CsKPb2Cl6 (P4/mmm)

CsKPb2Cl6 was derived from CsKSn2I6 (P4/mmm; itself made from CsPbI3 by substitution) by replacing I by Cl, then replacing Sn by Pb.

Method
Structure relaxed by PBEsol in the program VASP. Also run on that structure: the hybrid HSE06@PBE (GPAW). Relaxed separately: the machine-learned potential PET-OMat-S+D3(BJ).

Computing times, on virtual CPUs of a shared server
Method | k-points | One run
PBEsol (VASP) | 5×5×2 | not given
r2SCAN (VASP) | 5×5×2 | not given
HSE06@PBE (GPAW) | 3×3×1 | 1.7 min on 2 CPUs
PET-OMat-S+D3(BJ) | n/a | under 1 s on 1 CPU
One run is the wall time to compute the 10-atom cell from scratch, at fixed geometry with those k-points, plus any analysis of its bands, orbitals and charges, which differs between methods.

A machine-learned potential finds that this structure, once disturbed, distorts and gains at least 45 meV per atom. Spin-orbit coupling is left out of the properties listed below, though the crystal holds Pb.

Structure
{"space_group": "P4/mmm (No. 123)", "abc_angstrom": [5.598, 5.598, 11.226], "angles": [90, 90, 90], "sites": [["K", "1c", 0.5, 0.5, 0], ["Pb", "2g", 0, 0, 0.2483], ["Cl", "4i", 0, 0.5, 0.2427], ["Cl", "1a", 0, 0, 0], ["Cl", "1b", 0, 0, 0.5], ["Cs", "1d", 0.5, 0.5, 0.5]]}

Pb has 6 Cl at 2.79 to 2.83 Å.

Properties
Band gap (eV): PBEsol gives 1.84, HSE06@PBE gives 2.52
Formation energy (eV/atom): PBEsol gives −1.485, PET-OMat-S+D3(BJ) gives −1.723
Volume per atom (Å³): PBEsol gives 35.18, PET-OMat-S+D3(BJ) gives 35.93
Harmonic-mean electron mass (m_e): PBEsol gives 0.255
Harmonic-mean hole mass (m_e): PBEsol gives 0.18

In PBEsol the gap is direct; the valence edge is mainly Cl p and Pb s; the conduction edge is mainly Pb p.

Stability
At 0 K, PET-OMat-S+D3(BJ) finds it unstable, with imaginary vibration at the zone centre (down to 55i cm⁻¹).